Relaxed structures: InAl5P6

One point defect at a time was put into InAl5P6: Al vacancy (site 2 of 3); P vacancy (next to 4 Al); In interstitial. The perfect cell has 24 atoms. Its lattice was held, and the atoms relaxed.

A neutral Al vacancy (site 2 of 3) in InAl5P6 (C222), 24-atom cell, relaxed in r2SCAN (VASP) (doubtful: the cell, or its vacuum, may be too small for this result):
23
Lattice="5.5406 0 5.5405 -5.5406 0 5.5405 2.7703 -8.306 0" pbc="T T T"
P 1.227 -6.965 1.49
P 1.407 -1.306 1.517
Al 2.645 -5.552 2.73
Al 5.568 -8.224 2.833
Al 0.027 -2.774 2.789
P -1.274 -6.996 4.008
P 4.055 -1.489 4.031
P 4.267 -6.667 4.066
P -1.332 -1.338 4.096
P 1.366 -4.166 4.155
Al -0.036 -5.583 5.427
Al 2.736 -2.78 5.513
In 5.453 -0.016 5.467
In 2.873 -8.169 5.603
Al 5.585 -5.486 5.645
Al -2.71 -2.407 5.606
P -1.949 -4.475 6.354
P 4.169 -4.08 6.918
P 1.305 -6.719 7.036
P 1.344 -1.561 6.982
Al 2.718 -0.184 8.242
Al 2.896 -5.507 8.338
P 1.983 -4.411 10.276

A neutral Al vacancy (site 2 of 3) in InAl5P6 (C222), 24-atom cell, relaxed in PBEsol (VASP) (doubtful: the cell, or its vacuum, may be too small for this result):
23
Lattice="5.5356 0 5.5351 -5.5356 0 5.5351 2.7678 -8.2982 0" pbc="T T T"
P 1.214 -6.971 1.483
P 1.391 -1.284 1.516
Al 2.64 -5.562 2.73
Al 5.579 -8.225 2.838
Al 0.03 -2.772 2.787
P -1.27 -6.99 4.006
P 4.103 -1.524 3.974
P 4.268 -6.671 4.069
P -1.318 -1.322 4.095
P 1.377 -4.156 4.156
Al -0.031 -5.575 5.425
In 5.431 -0.016 5.443
Al 2.734 -2.733 5.505
In 2.884 -8.161 5.614
Al 5.578 -5.471 5.639
Al -2.705 -2.386 5.608
P -1.951 -4.473 6.352
P 4.158 -4.059 6.905
P 1.31 -6.714 7.029
P 1.282 -1.599 7.011
Al 2.697 -0.208 8.224
Al 2.898 -5.496 8.329
P 1.986 -4.401 10.267

A neutral P vacancy (next to 4 Al) in InAl5P6 (C222), 24-atom cell, spin-polarized, relaxed in r2SCAN (VASP):
23
Lattice="5.5406 0 5.5405 -5.5406 0 5.5405 2.7703 -8.306 0" pbc="T T T"
P 1.621 -1.592 1.39
P 1.378 -6.87 1.462
Al 0.053 -2.792 2.718
Al -2.77 0 2.798
Al 2.73 -5.494 2.86
P 4.225 -6.855 4.089
P -1.347 -6.812 4.061
P -1.423 -1.494 4.061
P 4.086 -1.451 4.089
P 1.344 -4.12 4.202
In 2.67 -8.242 5.547
In -5.44 -0.064 5.547
Al 5.561 -5.537 5.551
Al -0.288 -5.247 5.553
Al -2.483 -3.059 5.553
Al 2.749 -2.769 5.551
P 1.15 -6.714 6.93
P 4.155 -4.153 6.893
P 1.393 -1.436 7.003
Al 2.718 -5.514 8.258
Al -2.77 0 8.272
Al 0.04 -2.812 8.4
P 1.427 -4.186 9.742

A neutral P vacancy (next to 4 Al) in InAl5P6 (C222), 24-atom cell, spin-polarized, relaxed in PBEsol (VASP):
23
Lattice="5.5356 0 5.5351 -5.5356 0 5.5351 2.7678 -8.2982 0" pbc="T T T"
P 1.367 -6.883 1.444
P 1.604 -1.588 1.394
Al 0.044 -2.79 2.729
Al 2.718 -5.478 2.806
Al -2.768 0 2.812
P -1.336 -6.795 4.085
P 4.212 -6.832 4.06
P -1.431 -1.503 4.085
P 4.091 -1.466 4.06
P 1.34 -4.128 4.202
In 2.672 -8.22 5.528
Al 5.55 -5.531 5.539
Al 2.754 -2.767 5.539
In -5.44 -0.078 5.528
Al -0.279 -5.237 5.597
Al -2.489 -3.061 5.597
P 1.163 -6.71 6.93
P 4.152 -4.149 6.892
P 1.401 -1.415 6.979
Al 2.724 -5.508 8.264
Al 0.049 -2.821 8.341
Al -2.768 0 8.262
P 1.428 -4.171 9.737

A neutral In interstitial in InAl5P6 (C222), 24-atom cell, relaxed in r2SCAN (VASP):
25
Lattice="5.5406 0 5.5405 -5.5406 0 5.5405 2.7703 -8.306 0" pbc="T T T"
P 1.433 -1.482 1.448
P 1.29 -6.977 1.483
Al 2.769 -5.532 2.701
Al 0.042 -2.877 2.745
Al 2.778 -0.111 2.778
P -1.294 -6.948 4.047
P 4.332 -6.818 3.984
P 1.397 -4.217 4.145
P -1.382 -1.651 4.13
P 4.104 -1.529 4.091
In 1.771 -7.511 4.548
Al -0.062 -5.511 5.524
Al 2.789 -2.885 5.504
Al 5.599 -5.542 5.558
Al -2.788 -2.801 5.576
In 3.741 -7.539 6.552
P -1.425 -4.168 6.889
P 4.179 -4.195 6.898
P 1.397 -1.691 6.948
P 1.203 -6.782 7.12
Al -0.031 -2.909 8.334
Al 2.771 -0.35 8.303
Al 2.779 -5.47 8.374
P 1.397 -4.153 9.768
In -0.005 -0.024 11.063

A neutral In interstitial in InAl5P6 (C222), 24-atom cell, relaxed in PBEsol (VASP):
25
Lattice="5.5356 0 5.5351 -5.5356 0 5.5351 2.7678 -8.2982 0" pbc="T T T"
P 1.416 -1.465 1.443
P 1.267 -6.989 1.498
Al 2.765 -5.533 2.685
Al 0.047 -2.884 2.736
Al 2.776 -0.115 2.779
P -1.274 -6.963 4.022
P 4.333 -6.803 3.98
P 1.398 -4.227 4.138
P 4.108 -1.527 4.092
P -1.336 -1.644 4.157
In 1.767 -7.479 4.544
Al -0.078 -5.504 5.517
Al 2.788 -2.888 5.494
Al 5.606 -5.533 5.554
Al -2.789 -2.774 5.574
In 3.743 -7.509 6.552
P -1.434 -4.157 6.878
P 4.171 -4.199 6.894
P 1.366 -1.687 6.91
P 1.196 -6.766 7.118
Al -0.032 -2.912 8.326
Al 2.774 -0.415 8.296
Al 2.779 -5.465 8.379
P 1.404 -4.137 9.763
In -0.011 -0.003 11.047
